Orthorhombic Pt4CuAl3 from first principles

This crystal was derived from Rh4CuAl3 (Pmmm) by replacing Rh by Pt.

How was it computed?
Structure relaxed by r2SCAN in the program VASP. Relaxed separately: the machine-learned potential MACE-MPA-0.

Computing times, on virtual CPUs of a shared Intel Xeon server
Method | k-points | One run
r2SCAN (VASP) | 13×9×5 | not given
r2SCAN (GPAW) | 13×9×5 | 2.8 min on 8 CPUs
mTASK (VASP) | 13×9×5 | not given
MACE-MPA-0 | n/a | under 1 s on 1 CPU
One run is the wall time to compute the 8-atom cell from scratch, at fixed geometry with those k-points, plus any analysis of its bands, orbitals and charges, which differs between methods.

The cell's proportions changed by 27% as it relaxed. The density of states is a broadened average over interpolated bands, and can be 20% or more from the value at the Fermi level itself.

Where are the atoms?
The crystal is orthorhombic (Pmmm). Its primitive cell in JSON:
{"lattice_angstrom": [[3.5488, 0.0, 0.0], [0.0, 3.9833, 0.0], [0.0, 0.0, 7.9477]], "species": ["Al", "Al", "Al", "Cu", "Pt", "Pt", "Pt", "Pt"], "fractional": [[0.5, 0.5, 0.5], [0.5, 0.0, 0.2377], [0.5, 0.0, 0.7623], [0.5, 0.5, 0.0], [0.0, 0.0, 0.0], [0.0, 0.0, 0.5], [0.0, 0.5, 0.2537], [0.0, 0.5, 0.7463]]}

What does the calculation predict?
Formation energy (eV/atom): r2SCAN gives −0.903, MACE-MPA-0 gives −0.860
Volume per atom (Å³): r2SCAN gives 14.04, MACE-MPA-0 gives 14.29
Bulk modulus (GPa): MACE-MPA-0 gives 207
Density of states within 0.4 eV of E_F (states/eV per atom): r2SCAN gives 0.26

It has no band gap in r2SCAN.

What is known of its stability?
At 0 K, MACE-MPA-0 finds no imaginary vibration in a supercell of 64 atoms.